Relaxed structures: SnWO5

A uniaxial stress strained SnWO5 along [001]. Positive strain is tensile. Indices refer to the conventional cell of the ordered crystal (Pm). The atoms and the rest of the lattice relaxed, so that the only stress is the imposed one.

SnWO5 (Pm), +1.2% uniaxial strain along [001], relaxed in PBEsol (VASP):
{"group": "Pm", "cell": {"a": 3.791, "b": 3.782, "c": 6.811, "beta": 99.04}, "sites": [["O", "1a", 0.2344, 0, 0.9112], ["O", "1a", 0.3961, 0, 0.4834], ["O", "1a", 0.8037, 0, 0.173], ["O", "1b", 0.3211, 0.5, 0.2045], ["O", "1b", 0.7669, 0.5, 0.7344], ["Sn", "1a", 0.6791, 0, 0.777], ["W", "1a", 0.2987, 0, 0.2166]]}

SnWO5 (Pm), +2.4% uniaxial strain along [001], relaxed in PBEsol (VASP):
{"group": "Pm", "cell": {"a": 3.788, "b": 3.787, "c": 6.893, "beta": 100.22}, "sites": [["O", "1a", 0.2282, 0, 0.9113], ["O", "1a", 0.4083, 0, 0.4802], ["O", "1a", 0.8089, 0, 0.1714], ["O", "1b", 0.3283, 0.5, 0.2035], ["O", "1b", 0.7485, 0.5, 0.7382], ["Sn", "1a", 0.6702, 0, 0.7796], ["W", "1a", 0.3075, 0, 0.2158]]}

SnWO5 (Pm), +3.6% uniaxial strain along [001], relaxed in PBEsol (VASP):
{"group": "Pm", "cell": {"a": 3.786, "b": 3.794, "c": 6.976, "beta": 101.67}, "sites": [["O", "1a", 0.2212, 0, 0.9112], ["O", "1a", 0.4256, 0, 0.4771], ["O", "1a", 0.8151, 0, 0.1697], ["O", "1b", 0.336, 0.5, 0.2024], ["O", "1b", 0.723, 0.5, 0.7422], ["Sn", "1a", 0.6608, 0, 0.7824], ["W", "1a", 0.3184, 0, 0.215]]}

SnWO5 (Pm), +3.6% uniaxial strain along [001], other dimensions held, relaxed in PBEsol (VASP):
{"group": "Pm", "cell": {"a": 3.797, "b": 3.778, "c": 6.972, "beta": 98.29}, "sites": [["O", "1a", 0.2337, 0, 0.9145], ["O", "1a", 0.3961, 0, 0.4798], ["O", "1a", 0.8072, 0, 0.1775], ["O", "1b", 0.3233, 0.5, 0.2043], ["O", "1b", 0.764, 0.5, 0.7285], ["Sn", "1a", 0.674, 0, 0.776], ["W", "1a", 0.3016, 0, 0.2194]]}
